Relaxed structures: Ca2InGaN2

One point defect at a time was put into Ca2InGaN2: Ga-on-N antisite (next to 1 Ga); Ga vacancy; H interstitial. The perfect cell has 24 atoms. Its lattice was held, and the atoms relaxed.

A neutral Ga-on-N antisite (next to 1 Ga) in Ca2InGaN2 (P4mm), 24-atom cell, relaxed in r2SCAN:
{"group": "I4mm", "cell": {"a": 7.224, "c": 15.669}, "sites": [["Ca", "2a", 0, 0, 0.3982], ["Ca", "2a", 0, 0, 0.9095], ["Ca", "4b", 0, 0.5, 0.3913], ["Ca", "8c", 0.2303, 0.2303, 0.2522], ["Ga", "2a", 0, 0, 0.1155], ["Ga", "2a", 0, 0, 0.5881], ["Ga", "2a", 0, 0, 0.7326], ["Ga", "4b", 0, 0.5, 0.1209], ["In", "8c", 0.2482, 0.2482, 0.0339], ["N", "2a", 0, 0, 0.2364], ["N", "4b", 0, 0.5, 0.2388], ["N", "8c", 0.2499, 0.2499, 0.4004]]}

A neutral Ga-on-N antisite (next to 1 Ga) in Ca2InGaN2 (P4mm), 24-atom cell, relaxed in PBEsol:
{"group": "I4mm", "cell": {"a": 7.163, "c": 15.586}, "sites": [["Ca", "2a", 0, 0, 0.3983], ["Ca", "2a", 0, 0, 0.9113], ["Ca", "4b", 0, 0.5, 0.391], ["Ca", "8c", 0.2302, 0.2302, 0.2516], ["Ga", "2a", 0, 0, 0.1151], ["Ga", "2a", 0, 0, 0.59], ["Ga", "2a", 0, 0, 0.7366], ["Ga", "4b", 0, 0.5, 0.1204], ["In", "8c", 0.2486, 0.2486, 0.0336], ["N", "2a", 0, 0, 0.2368], ["N", "4b", 0, 0.5, 0.2393], ["N", "8c", 0.2499, 0.2499, 0.8995]]}

A neutral Ga vacancy in Ca2InGaN2 (P4mm), 24-atom cell, relaxed in r2SCAN:
{"group": "I4mm", "cell": {"a": 7.224, "c": 15.669}, "sites": [["Ca", "2a", 0, 0, 0.3835], ["Ca", "2a", 0, 0, 0.8952], ["Ca", "4b", 0, 0.5, 0.3889], ["Ca", "8c", 0.2384, 0.2384, 0.7475], ["Ga", "2a", 0, 0, 0.1205], ["Ga", "4b", 0, 0.5, 0.1202], ["In", "8c", 0.247, 0.247, 0.5331], ["N", "2a", 0, 0, 0.2356], ["N", "2a", 0, 0, 0.7524], ["N", "4b", 0, 0.5, 0.2366], ["N", "8c", 0.2471, 0.2471, 0.4018]]}

A neutral Ga vacancy in Ca2InGaN2 (P4mm), 24-atom cell, relaxed in PBEsol:
{"group": "I4mm", "cell": {"a": 7.163, "c": 15.586}, "sites": [["Ca", "2a", 0, 0, 0.3838], ["Ca", "2a", 0, 0, 0.8959], ["Ca", "4b", 0, 0.5, 0.389], ["Ca", "8c", 0.239, 0.239, 0.7475], ["Ga", "2a", 0, 0, 0.12], ["Ga", "4b", 0, 0.5, 0.1199], ["In", "8c", 0.2457, 0.2457, 0.5331], ["N", "2a", 0, 0, 0.2362], ["N", "2a", 0, 0, 0.7531], ["N", "4b", 0, 0.5, 0.2372], ["N", "8c", 0.2471, 0.2471, 0.4012]]}

A neutral H interstitial in Ca2InGaN2 (P4mm), 24-atom cell, relaxed in r2SCAN:
25
Lattice="0 7.2241 0 -7.2241 0 0 3.6121 3.6121 7.8343" pbc="T T T"
Ca -5.297 1.654 2.185
Ca -1.786 1.766 2.173
H 0.933 3.606 2.168
Ca -1.786 5.445 2.173
Ca -5.297 5.557 2.185
N -3.649 3.606 2.334
N -3.548 7.218 2.334
N 0.048 7.218 2.338
N -0.069 3.606 2.379
In -3.616 3.606 4.429
In 0.021 7.218 4.436
In 0.011 3.606 4.546
In -3.539 7.218 4.45
Ga -1.792 5.412 5.785
Ga 1.838 5.436 5.764
Ga -1.792 9.024 5.785
Ga 1.838 9 5.764
N -1.788 5.41 7.638
N 1.835 5.419 7.617
N -1.788 9.025 7.638
N 1.835 9.017 7.617
Ca -3.614 7.218 7.736
Ca -3.588 3.606 7.792
Ca 0.061 3.606 7.768
Ca 0.005 7.218 7.809

A neutral H interstitial in Ca2InGaN2 (P4mm), 24-atom cell, relaxed in PBEsol:
25
Lattice="0 7.163 0 -7.163 0 0 3.5815 3.5815 7.7928" pbc="T T T"
H 0.953 3.575 2.134
Ca -5.255 1.637 2.179
Ca -1.769 1.754 2.165
Ca -1.769 5.396 2.165
Ca -5.255 5.513 2.179
N -3.629 3.575 2.313
N -3.516 7.157 2.312
N 0.042 7.157 2.317
N -0.062 3.575 2.353
In -3.59 3.575 4.405
In -3.507 7.157 4.424
In 0.015 7.157 4.412
In 0.02 3.575 4.512
Ga 1.822 5.395 5.735
Ga 1.822 8.918 5.735
Ga -1.778 5.361 5.754
Ga -1.778 8.952 5.754
N -1.775 5.363 7.61
N 1.817 5.374 7.59
N 1.817 8.939 7.59
N -1.775 8.951 7.61
Ca 0.059 3.575 7.728
Ca -3.582 7.157 7.696
Ca -3.56 3.575 7.752
Ca 0 7.157 7.769
